Relaxed structures: B4N3As

The amount of Ge in B4N3As was varied, by putting it in place of one B atom (next to 4 N) in cells of 32, 16 and 8 atoms. In each cell the atoms and the lattice relaxed.

B4N3As (Pmm2), relaxed in LDA (CP2K):
{"group": "Pmm2", "cell": {"a": 2.736, "b": 5.571, "c": 3.87}, "sites": [["As", "1c", 0.5, 0, 0.751], ["B", "1a", 0, 0, 0.0835], ["B", "1b", 0, 0.5, 0.9817], ["B", "2h", 0.5, 0.2906, 0.4741], ["N", "1d", 0.5, 0.5, 0.7398], ["N", "2g", 0, 0.2754, 0.2478]]}

Ge substituting for B (next to 4 N) in B4N3As (Pmm2), 6.25% Ge, relaxed in r2SCAN (VASP):
{"group": "Fmm2", "cell": {"a": 11.289, "b": 11.469, "c": 7.885}, "sites": [["As", "16e", 0.1261, 0.2491, 0.1276], ["B", "4a", 0, 0, 0.7428], ["B", "8b", 0.25, 0.25, 0.2907], ["B", "8c", 0, 0.2432, 0.7909], ["B", "8d", 0.2447, 0, 0.7401], ["B", "16e", 0.1274, 0.1065, 0.4933], ["B", "16e", 0.1298, 0.1065, 0.9826], ["Ge", "4a", 0, 0, 0.2367], ["N", "8c", 0, 0.1101, 0.8729], ["N", "8c", 0, 0.1252, 0.3885], ["N", "8d", 0.1236, 0, 0.6205], ["N", "8d", 0.1395, 0, 0.1061], ["N", "16e", 0.2495, 0.1121, 0.3719]]}

Ge substituting for B (next to 4 N) in B4N3As (Pmm2), 6.25% Ge, relaxed in PBEsol (Quantum ESPRESSO):
{"group": "Fmm2", "cell": {"a": 11.233, "b": 11.437, "c": 7.875}, "sites": [["As", "16e", 0.1262, 0.249, 0.1276], ["B", "4a", 0, 0, 0.7417], ["B", "8b", 0.25, 0.25, 0.2937], ["B", "8c", 0, 0.2434, 0.7941], ["B", "8d", 0.2448, 0, 0.7391], ["B", "16e", 0.1273, 0.106, 0.4923], ["B", "16e", 0.1296, 0.106, 0.9813], ["Ge", "4a", 0, 0, 0.2361], ["N", "8c", 0, 0.1099, 0.8731], ["N", "8c", 0, 0.1257, 0.3895], ["N", "8d", 0.1233, 0, 0.6206], ["N", "8d", 0.1404, 0, 0.1054], ["N", "16e", 0.2492, 0.1122, 0.3717]]}

Ge substituting for B (next to 4 N) in B4N3As (Pmm2), 6.25% Ge, relaxed in LDA (CP2K):
{"group": "Fmm2", "cell": {"a": 11.137, "b": 11.325, "c": 7.812}, "sites": [["As", "16e", 0.1261, 0.2491, 0.1278], ["B", "4a", 0, 0, 0.7417], ["B", "8b", 0.25, 0.25, 0.2921], ["B", "8c", 0, 0.2436, 0.7924], ["B", "8d", 0.2449, 0, 0.7395], ["B", "16e", 0.1273, 0.1065, 0.4925], ["B", "16e", 0.1292, 0.1066, 0.9819], ["Ge", "4a", 0, 0, 0.2368], ["N", "8c", 0, 0.1105, 0.8732], ["N", "8c", 0, 0.1253, 0.3885], ["N", "8d", 0.1234, 0, 0.6206], ["N", "8d", 0.1393, 0, 0.1063], ["N", "16e", 0.2493, 0.1127, 0.3719]]}

Ge substituting for B (next to 4 N) in B4N3As (Pmm2), 12.5% Ge, relaxed in r2SCAN (VASP):
16
Lattice="-2.9461 0 -4.0447 2.9461 0 -4.0447 0 -5.7146 0" pbc="T T T"
B 0 0 -7.776
N 0 -4.148 -7.098
N 0 -1.567 -7.098
N -1.743 -2.857 -5.239
N 1.743 -2.857 -5.239
As -1.452 0 -4.981
As 1.452 0 -4.981
Ge 0 -2.857 -4.251
B 0 0 -3.691
N 0 -4.331 -2.92
N 0 -1.383 -2.92
B -1.385 -4.105 -2.1
B 1.385 -4.105 -2.1
B -1.385 -1.609 -2.1
B 1.385 -1.609 -2.1
B 0 -2.857 -0.118

Ge substituting for B (next to 4 N) in B4N3As (Pmm2), 12.5% Ge, relaxed in PBEsol (Quantum ESPRESSO):
16
Lattice="-2.8693 0 -4.0469 2.8693 0 -4.0469 0 -5.7609 0" pbc="T T T"
B 0 0 -7.775
N 0 -4.177 -7.112
N 0 -1.584 -7.112
N -1.626 -2.88 -5.262
N 1.626 -2.88 -5.262
As -1.397 0 -4.995
As 1.397 0 -4.995
Ge 0 -2.88 -4.163
B 0 0 -3.64
N 0 -4.392 -2.897
N 0 -1.369 -2.897
B -1.408 -4.138 -2.127
B 1.408 -4.138 -2.127
B -1.408 -1.623 -2.127
B 1.408 -1.623 -2.127
B 0 -2.88 -0.133

Ge substituting for B (next to 4 N) in B4N3As (Pmm2), 12.5% Ge, relaxed in LDA (CP2K):
16
Lattice="-2.8757 0 -3.9883 2.8757 0 -3.9883 0 -5.6665 0" pbc="T T T"
B 0 0 -7.655
N 0 -4.111 -6.992
N 0 -1.555 -6.992
N -1.658 -2.833 -5.151
N 1.658 -2.833 -5.151
As -1.418 0 -4.922
As 1.418 0 -4.922
Ge 0 -2.833 -4.161
B 0 0 -3.633
N 0 -4.28 -2.887
N 0 -1.387 -2.887
B -1.394 -4.069 -2.087
B 1.394 -4.069 -2.087
B -1.394 -1.597 -2.087
B 1.394 -1.597 -2.087
B 0 -2.833 -0.112

Ge substituting for B (next to 4 N) in B4N3As (Pmm2), 25% Ge, relaxed in r2SCAN (VASP):
8
Lattice="-2.6061 0 0 0 0 -5.8878 0 -5.9449 0" pbc="T T T"
B 0 0 -4.68
N 0 -4.68 -3.892
N 0 -1.265 -3.892
B -1.303 -4.157 -3.458
B -1.303 -1.788 -3.458
N -1.303 -2.972 -2.569
Ge 0 -2.972 -1.052
As -1.303 0 -0.55

Ge substituting for B (next to 4 N) in B4N3As (Pmm2), 25% Ge, relaxed in PBEsol (Quantum ESPRESSO):
8
Lattice="-2.6061 0 0 0 0 -5.8416 0 -5.9032 0" pbc="T T T"
B 0 0 -4.659
N 0 -4.642 -3.87
N 0 -1.261 -3.87
B -1.303 -4.125 -3.426
B -1.303 -1.778 -3.426
N -1.303 -2.952 -2.527
Ge 0 -2.952 -1.008
As -1.303 0 -0.58

Ge substituting for B (next to 4 N) in B4N3As (Pmm2), 25% Ge, relaxed in LDA (CP2K):
8
Lattice="-2.5895 0 0 0 0 -5.776 0 -5.8494 0" pbc="T T T"
B 0 0 -4.617
N 0 -4.598 -3.83
N 0 -1.251 -3.83
B -1.295 -4.088 -3.385
B -1.295 -1.761 -3.385
N -1.295 -2.925 -2.483
Ge 0 -2.925 -0.99
As -1.295 0 -0.584
